Relaxed structures: Sc4AlN5

In Sc4AlN5, every Al atom was replaced by B, Ga, Y or In. Each began in the structure of Sc4AlN5, and the atoms and the lattice relaxed within its symmetry.

Sc4BN5 (C2/m), unstable to distortion according to a learned potential, relaxed in PBE (VASP):
{"group": "C2/m", "cell": {"a": 10.287, "b": 3.013, "c": 7.581, "beta": 115.47}, "sites": [["B", "2c", 0, 0, 0.5], ["N", "2a", 0, 0, 0], ["N", "4i", 0.0824, 0.5, 0.4202], ["N", "4i", 0.2142, 0, 0.8066], ["Sc", "4i", 0.1025, 0.5, 0.8923], ["Sc", "4i", 0.1935, 0, 0.2998]]}
